Relaxed structures: Mg6CoNi2

Biaxial strain was applied to Mg6CoNi2 in the (001) plane. Positive strain is tensile. Indices refer to the conventional cell of the ordered crystal (P2). On the hexagonal axes of the simpler crystal in which Co and Ni aren't told apart, (001) is of the type {10-10}. The atoms and the rest of the lattice relaxed, so that the only stress is the imposed one.

Mg6CoNi2 (P2), +1% biaxial strain in the (001) plane, spin-polarized, relaxed in PBEsol:
{"group": "P2", "cell": {"a": 5.099, "b": 13.232, "c": 5.144, "beta": 119.35}, "sites": [["Co", "1a", 0, 0.1662, 0], ["Co", "1c", 0.5, 0.5001, 0], ["Mg", "1b", 0, 0.2168, 0.5], ["Mg", "1b", 0, 0.4492, 0.5], ["Mg", "1c", 0.5, 0.1161, 0], ["Mg", "1c", 0.5, 0.8842, 0], ["Mg", "1d", 0.5, 0.5513, 0.5], ["Mg", "1d", 0.5, 0.7826, 0.5], ["Mg", "2e", 0.1622, 0.9996, 0.3255], ["Mg", "2e", 0.1652, 0.6674, 0.8339], ["Mg", "2e", 0.3283, 0.333, 0.1636], ["Ni", "1a", 0, 0.5006, 0], ["Ni", "1a", 0, 0.8334, 0], ["Ni", "1b", 0, 0.8336, 0.5], ["Ni", "1d", 0.5, 0.1662, 0.5]]}

Mg6CoNi2 (P2), +2% biaxial strain in the (001) plane, spin-polarized, relaxed in PBEsol:
{"group": "P2", "cell": {"a": 5.072, "b": 13.363, "c": 5.133, "beta": 118.44}, "sites": [["Co", "1a", 0, 0.1661, 0], ["Co", "1c", 0.5, 0.5, 0], ["Mg", "1b", 0, 0.2161, 0.5], ["Mg", "1b", 0, 0.4486, 0.5], ["Mg", "1c", 0.5, 0.1165, 0], ["Mg", "1c", 0.5, 0.8845, 0], ["Mg", "1d", 0.5, 0.5518, 0.5], ["Mg", "1d", 0.5, 0.7826, 0.5], ["Mg", "2e", 0.1624, 0.9998, 0.3235], ["Mg", "2e", 0.1654, 0.6676, 0.8327], ["Mg", "2e", 0.327, 0.3325, 0.1647], ["Ni", "1a", 0, 0.5006, 0], ["Ni", "1a", 0, 0.8335, 0], ["Ni", "1b", 0, 0.8339, 0.5], ["Ni", "1d", 0.5, 0.166, 0.5]]}

Mg6CoNi2 (P2), +2% biaxial strain in the (001) plane, other dimensions held, spin-polarized, relaxed in PBEsol:
{"group": "P2", "cell": {"a": 5.152, "b": 13.363, "c": 5.183, "beta": 119.29}, "sites": [["Co", "1a", 0, 0.1661, 0], ["Co", "1c", 0.5, 0.5002, 0], ["Mg", "1b", 0, 0.2161, 0.5], ["Mg", "1b", 0, 0.4499, 0.5], ["Mg", "1c", 0.5, 0.1168, 0], ["Mg", "1c", 0.5, 0.8835, 0], ["Mg", "1d", 0.5, 0.5506, 0.5], ["Mg", "1d", 0.5, 0.7832, 0.5], ["Mg", "2e", 0.1621, 0.9994, 0.325], ["Mg", "2e", 0.1651, 0.6674, 0.8345], ["Mg", "2e", 0.3271, 0.3331, 0.1629], ["Ni", "1a", 0, 0.5007, 0], ["Ni", "1a", 0, 0.8334, 0], ["Ni", "1b", 0, 0.8335, 0.5], ["Ni", "1d", 0.5, 0.1662, 0.5]]}
